Relaxed structures: WO3

The amount of N in WO3 was varied, by putting it in place of one O atom (next to 1 W) in cells of 32 and 16 atoms. In each cell the atoms and the lattice relaxed.

N substituting for O (next to 1 W) in WO3 (P-421m), 4.17% N, spin-polarized, relaxed in r2SCAN (VASP):
32
Lattice="-0.0005 -0.0005 7.8314 7.5921 -0.0096 3.9152 -0.0096 7.5921 3.9152" pbc="T T T"
W 1.97 1.964 3.691
O 3.778 1.865 3.897
O 1.849 3.777 3.899
W 5.768 1.967 4.125
W 1.959 5.76 4.143
O 1.88 1.88 5.837
O 5.656 1.855 5.906
O 1.875 5.676 5.91
W 1.965 1.966 7.607
W 5.755 5.761 7.607
O 7.581 1.82 7.85
O 3.771 1.858 7.821
O 1.857 3.779 7.814
O 5.621 3.78 7.85
O 7.568 5.64 7.815
O 3.774 5.66 7.849
O 1.859 7.575 7.849
O 5.656 7.569 7.812
W 5.762 1.961 8.01
W 1.961 5.761 8.059
O 1.877 1.881 9.753
N 5.69 1.889 9.845
O 1.874 5.675 9.825
O 5.671 5.671 9.752
W 5.757 5.756 11.522
O 7.571 5.648 11.729
O 5.649 7.562 11.736
O 7.581 1.849 11.771
O 5.65 3.78 11.771
O 3.772 5.65 11.763
O 1.849 7.573 11.763
O 5.672 5.668 13.668

N substituting for O (next to 1 W) in WO3 (P-421m), 4.17% N, spin-polarized, relaxed in PBE (VASP):
32
Lattice="-0.0009 -0.0009 7.8842 7.6519 -0.0087 3.9412 -0.0087 7.6519 3.9412" pbc="T T T"
W 1.973 1.987 3.724
O 3.8 1.88 3.918
O 1.869 3.809 3.925
W 5.805 1.975 4.14
W 1.982 5.812 4.162
O 1.899 1.896 5.883
O 5.703 1.873 5.933
O 1.894 5.724 5.942
W 1.973 1.987 7.667
W 5.809 5.795 7.665
O 7.64 1.844 7.909
O 3.796 1.878 7.879
O 1.873 3.809 7.866
O 5.674 3.81 7.909
O 3.803 5.706 7.9
O 7.63 5.69 7.866
O 1.876 7.634 7.9
O 5.702 7.622 7.859
W 5.797 1.966 8.081
W 1.983 5.814 8.104
O 1.882 1.898 9.824
O 5.717 5.721 9.824
N 5.729 1.898 9.904
O 1.892 5.723 9.883
W 5.809 5.795 11.609
O 7.637 1.866 11.838
O 5.696 3.806 11.838
O 3.802 5.699 11.842
O 7.631 5.695 11.807
O 1.869 7.632 11.842
O 5.699 7.618 11.82
O 5.72 5.704 13.766

N substituting for O (next to 1 W) in WO3 (P-421m), 8.33% N, spin-polarized, relaxed in r2SCAN (VASP):
16
Lattice="-0.0013 -0.0013 3.8693 7.6504 0.0212 -0.0026 0.0212 7.6504 -0.0026" pbc="T T T"
O 0.053 1.958 0.016
O 1.926 3.805 0.022
O 5.794 3.889 0.014
O 7.641 5.762 0.02
W 5.893 2.078 0.072
W 1.787 5.601 0.193
O 1.943 1.894 1.908
O 5.73 5.778 1.906
N 5.685 1.871 1.964
O 1.908 5.723 1.973
W 2.061 1.773 3.697
W 5.609 5.897 3.694
O 5.727 0.038 3.859
O 3.853 1.913 3.859
O 3.813 5.755 3.859
O 1.94 7.627 3.859

N substituting for O (next to 1 W) in WO3 (P-421m), 8.33% N, spin-polarized, relaxed in PBE (VASP):
16
Lattice="-0.0001 -0.0001 3.8979 7.7042 0.0191 -0.0002 0.0191 7.7042 -0.0002" pbc="T T T"
O 0.051 1.967 0.016
O 1.939 3.835 0.022
O 5.828 3.913 0.016
O 7.697 5.801 0.021
W 5.925 2.082 0.097
W 1.799 5.642 0.19
O 1.959 1.905 1.926
O 5.767 5.821 1.926
N 5.737 1.894 1.978
O 1.918 5.76 1.983
W 2.067 1.788 3.728
W 5.65 5.929 3.728
O 5.773 0.034 3.886
O 3.876 1.931 3.886
O 3.842 5.799 3.889
O 1.956 7.684 3.889
